Relaxed structures: TaNbV2O6

In TaNbV2O6, one V atom in 8 (site 1 of 2) was replaced by Ti, Mo or W. All runs used one cell of 40 atoms, in which the atoms and the lattice relaxed.

TaNbV2O6 (R3), spin-polarized, relaxed in r2SCAN:
{"group": "R3", "cell": {"a": 5.135, "c": 14.568}, "sites": [["Nb", "3a", 0, 0, 0.497], ["O", "9b", 0.0161, 0.3355, 0.0699], ["O", "9b", 0.0278, 0.6766, 0.5738], ["Ta", "3a", 0, 0, 0.9982], ["V", "3a", 0, 0, 0.3131], ["V", "3a", 0, 0, 0.8115]]}

Ti substituting for V (site 1 of 2) in TaNbV2O6 (R3), 1 in 8, spin-polarized, relaxed in r2SCAN (doubtful):
{"group": "R3", "cell": {"a": 10.252, "c": 14.667}, "sites": [["Nb", "3a", 0, 0, 0.4943], ["Nb", "9b", 0.0025, 0.502, 0.4983], ["O", "9b", 0, 0.3263, 0.7374], ["O", "9b", 0.0011, 0.8295, 0.7372], ["O", "9b", 0.0014, 0.6558, 0.9077], ["O", "9b", 0.0027, 0.1556, 0.9111], ["O", "9b", 0.0072, 0.8457, 0.3961], ["O", "9b", 0.0172, 0.1811, 0.2393], ["O", "9b", 0.168, 0.1613, 0.0711], ["O", "9b", 0.1698, 0.4919, 0.2413], ["Ta", "3a", 0, 0, 0.0012], ["Ta", "9b", 0.1708, 0.8292, 0.3315], ["Ti", "3a", 0, 0, 0.3027], ["V", "3a", 0, 0, 0.8154], ["V", "9b", 0.1662, 0.3334, 0.6483], ["V", "9b", 0.1681, 0.8287, 0.1438]]}

Ti substituting for V (site 1 of 2) in TaNbV2O6 (R3), 1 in 8, spin-polarized, relaxed in PBEsol:
{"group": "R3", "cell": {"a": 9.891, "c": 14.998}, "sites": [["Nb", "3a", 0, 0, 0.4899], ["Nb", "9b", 0.0047, 0.5024, 0.4961], ["O", "9b", 0.0012, 0.8394, 0.3958], ["O", "9b", 0.0028, 0.8382, 0.7395], ["O", "9b", 0.0041, 0.3367, 0.4053], ["O", "9b", 0.0076, 0.6682, 0.2382], ["O", "9b", 0.0163, 0.1798, 0.2379], ["O", "9b", 0.1627, 0.0028, 0.9112], ["O", "9b", 0.1654, 0.6696, 0.7387], ["O", "9b", 0.1656, 0.4977, 0.2392], ["Ta", "3a", 0, 0, 0.9992], ["Ta", "9b", 0.17, 0.8249, 0.3276], ["Ti", "3a", 0, 0, 0.306], ["V", "3a", 0, 0, 0.8211], ["V", "9b", 0.0024, 0.5006, 0.3187], ["V", "9b", 0.1702, 0.8288, 0.1474]]}

Mo substituting for V (site 1 of 2) in TaNbV2O6 (R3), 1 in 8, spin-polarized, relaxed in r2SCAN:
{"group": "R3", "cell": {"a": 10.14, "c": 14.924}, "sites": [["Mo", "3a", 0, 0, 0.3291], ["Nb", "3a", 0, 0, 0.5084], ["Nb", "9b", 0.1693, 0.3401, 0.8255], ["O", "9b", 0.0015, 0.3309, 0.7305], ["O", "9b", 0.0016, 0.8202, 0.7329], ["O", "9b", 0.0068, 0.1579, 0.8995], ["O", "9b", 0.0093, 0.6879, 0.2443], ["O", "9b", 0.166, 0.6691, 0.0868], ["O", "9b", 0.1667, 0.1577, 0.0646], ["O", "9b", 0.1671, 0.0017, 0.2424], ["O", "9b", 0.171, 0.4852, 0.2399], ["Ta", "3a", 0, 0, 0.9905], ["Ta", "9b", 0.0219, 0.513, 0.0015], ["V", "3a", 0, 0, 0.8017], ["V", "9b", 0.0175, 0.5052, 0.8152], ["V", "9b", 0.1669, 0.8323, 0.6414]]}

Mo substituting for V (site 1 of 2) in TaNbV2O6 (R3), 1 in 8, spin-polarized, relaxed in PBEsol:
{"group": "R3", "cell": {"a": 9.81, "c": 15.241}, "sites": [["Mo", "3a", 0, 0, 0.3219], ["Nb", "3a", 0, 0, 0.502], ["Nb", "9b", 0.0051, 0.503, 0.4911], ["O", "9b", 0.0044, 0.6607, 0.9077], ["O", "9b", 0.0053, 0.3384, 0.7342], ["O", "9b", 0.1623, 0.0058, 0.9028], ["O", "9b", 0.1624, 0.4876, 0.2407], ["O", "9b", 0.1635, 0.6682, 0.4005], ["O", "9b", 0.1666, 0.6689, 0.7359], ["O", "9b", 0.1676, 0.4983, 0.9034], ["O", "9b", 0.1678, 0.6698, 0.0803], ["Ta", "3a", 0, 0, 0.9925], ["Ta", "9b", 0.0153, 0.5059, 0.9956], ["V", "3a", 0, 0, 0.8118], ["V", "9b", 0.0074, 0.502, 0.8174], ["V", "9b", 0.1653, 0.83, 0.6487]]}

W substituting for V (site 1 of 2) in TaNbV2O6 (R3), 1 in 8, spin-polarized, relaxed in r2SCAN:
{"group": "R3", "cell": {"a": 10.121, "c": 14.978}, "sites": [["Nb", "3a", 0, 0, 0.5101], ["Nb", "9b", 0.1698, 0.34, 0.8252], ["O", "9b", 0.0014, 0.3366, 0.397], ["O", "9b", 0.0016, 0.8195, 0.7332], ["O", "9b", 0.0069, 0.1582, 0.8996], ["O", "9b", 0.0094, 0.6881, 0.2445], ["O", "9b", 0.164, 0.003, 0.2418], ["O", "9b", 0.1664, 0.1579, 0.0643], ["O", "9b", 0.1688, 0.1643, 0.42], ["O", "9b", 0.17, 0.4844, 0.2402], ["Ta", "3a", 0, 0, 0.9902], ["Ta", "9b", 0.0225, 0.5127, 0.0014], ["V", "3a", 0, 0, 0.8018], ["V", "9b", 0.0185, 0.5056, 0.8154], ["V", "9b", 0.1668, 0.8319, 0.6416], ["W", "3a", 0, 0, 0.3286]]}

W substituting for V (site 1 of 2) in TaNbV2O6 (R3), 1 in 8, spin-polarized, relaxed in PBEsol:
{"group": "R3", "cell": {"a": 9.796, "c": 15.291}, "sites": [["Nb", "3a", 0, 0, 0.5032], ["Nb", "9b", 0.005, 0.5029, 0.4909], ["O", "9b", 0.0003, 0.328, 0.0674], ["O", "9b", 0.0047, 0.6608, 0.9078], ["O", "9b", 0.1614, 0.487, 0.2408], ["O", "9b", 0.1623, 0.0055, 0.9029], ["O", "9b", 0.163, 0.6681, 0.4008], ["O", "9b", 0.1657, 0.0031, 0.2363], ["O", "9b", 0.1663, 0.6686, 0.7359], ["O", "9b", 0.1676, 0.163, 0.4133], ["Ta", "3a", 0, 0, 0.9924], ["Ta", "9b", 0.0146, 0.5055, 0.9955], ["V", "3a", 0, 0, 0.812], ["V", "9b", 0.0078, 0.502, 0.8176], ["V", "9b", 0.1654, 0.8297, 0.6489], ["W", "3a", 0, 0, 0.3216]]}
